Relaxed structures: Mg8La

Films of Mg8La with (110) faces were cut to different thicknesses. Each has the bulk's composition, and bare surfaces. Indices refer to the conventional cell of the ordered crystal (I4/mmm). On the cubic axes of the simpler crystal in which Mg and La aren't told apart, (110) is of the type {100}. The in-plane lattice was held at the bulk's, and all atoms relaxed.

Mg8La (I4/mmm), relaxed in PBEsol:
{"group": "I4/mmm", "cell": {"a": 9.584, "c": 4.788}, "sites": [["La", "2a", 0, 0, 0], ["Mg", "8h", 0.1741, 0.1741, 0.5], ["Mg", "8i", 0, 0.3406, 0]]}

The (110) surface of Mg8La (I4/mmm), 6.8 Å film, relaxed in r2SCAN:
9
Lattice="4.8243 0 0 -2.4121 6.8094 0 0 0 17.7205" pbc="T T F"
Mg 2.412 2.302 6.499
Mg 0 4.507 6.499
Mg 0 0 6.578
La 2.412 0 8.86
Mg 0 2.444 8.86
Mg 2.412 4.365 8.86
Mg 0 0 11.142
Mg 2.412 2.302 11.222
Mg 0 4.507 11.222

The (110) surface of Mg8La (I4/mmm), 6.8 Å film, relaxed in PBEsol:
9
Lattice="4.7882 0 0 -2.3941 6.7769 0 0 0 17.7205" pbc="T T F"
Mg 2.394 2.278 6.507
Mg 0 4.499 6.507
Mg 0 0 6.596
La 2.394 0 8.86
Mg 0 2.417 8.86
Mg 2.394 4.36 8.86
Mg 0 0 11.124
Mg 2.394 2.278 11.213
Mg 0 4.499 11.213

The (110) surface of Mg8La (I4/mmm), 13.6 Å film, relaxed in r2SCAN:
18
Lattice="4.8243 0 0 -2.4121 6.8094 0 0 0 24.4975" pbc="T T F"
Mg 0 0 6.524
Mg 2.412 2.316 6.46
Mg 0 4.493 6.46
La 2.412 0 8.791
Mg 0 2.422 8.847
Mg 2.412 4.388 8.847
Mg 0 0 11.212
Mg 2.412 2.324 11.175
Mg 0 4.486 11.175
Mg 2.412 0 13.285
Mg 0 2.324 13.323
Mg 2.412 4.486 13.323
La 0 0 15.707
Mg 2.412 2.422 15.651
Mg 0 4.388 15.651
Mg 2.412 0 17.973
Mg 0 2.316 18.038
Mg 2.412 4.493 18.038

The (110) surface of Mg8La (I4/mmm), 13.6 Å film, relaxed in PBEsol:
18
Lattice="4.7882 0 0 -2.3941 6.7769 0 0 0 24.4975" pbc="T T F"
Mg 2.394 2.292 6.489
Mg 0 4.485 6.489
Mg 0 0 6.562
La 2.394 0 8.805
Mg 0 2.392 8.868
Mg 2.394 4.385 8.868
Mg 0 0 11.197
Mg 2.394 2.301 11.172
Mg 0 4.476 11.172
Mg 2.394 0 13.301
Mg 0 2.301 13.326
Mg 2.394 4.476 13.326
Mg 2.394 2.392 15.63
Mg 0 4.385 15.63
La 0 0 15.692
Mg 2.394 0 17.936
Mg 0 2.292 18.008
Mg 2.394 4.485 18.008

The (110) surface of Mg8La (I4/mmm), 20.3 Å film, relaxed in r2SCAN:
27
Lattice="4.8243 0 0 -2.4121 6.8094 0 0 0 31.2744" pbc="T T F"
Mg 2.412 2.306 6.435
Mg 0 4.504 6.435
Mg 0 0 6.513
La 2.412 0 8.784
Mg 0 2.417 8.792
Mg 2.412 4.392 8.792
Mg 2.412 2.33 11.134
Mg 0 4.48 11.134
Mg 0 0 11.198
Mg 2.412 0 13.24
Mg 0 2.324 13.293
Mg 2.412 4.485 13.293
La 0 0 15.637
Mg 2.412 2.406 15.637
Mg 0 4.404 15.637
Mg 2.412 0 18.035
Mg 0 2.324 17.981
Mg 2.412 4.485 17.981
Mg 0 0 20.077
Mg 2.412 2.33 20.14
Mg 0 4.48 20.14
La 2.412 0 22.49
Mg 0 2.417 22.483
Mg 2.412 4.392 22.483
Mg 0 0 24.761
Mg 2.412 2.306 24.839
Mg 0 4.504 24.839

The (110) surface of Mg8La (I4/mmm), 20.3 Å film, relaxed in PBEsol:
27
Lattice="4.7882 0 0 -2.3941 6.7769 0 0 0 31.2744" pbc="T T F"
Mg 2.394 2.285 6.475
Mg 0 4.492 6.475
Mg 0 0 6.56
La 2.394 0 8.81
Mg 0 2.386 8.828
Mg 2.394 4.39 8.828
Mg 2.394 2.306 11.147
Mg 0 4.471 11.147
Mg 0 0 11.196
Mg 2.394 0 13.272
Mg 0 2.303 13.313
Mg 2.394 4.474 13.313
La 0 0 15.637
Mg 2.394 2.374 15.637
Mg 0 4.403 15.637
Mg 2.394 0 18.002
Mg 0 2.303 17.961
Mg 2.394 4.474 17.961
Mg 0 0 20.078
Mg 2.394 2.306 20.128
Mg 0 4.471 20.128
Mg 0 2.386 22.446
Mg 2.394 4.39 22.446
La 2.394 0 22.465
Mg 0 0 24.714
Mg 2.394 2.285 24.799
Mg 0 4.492 24.799
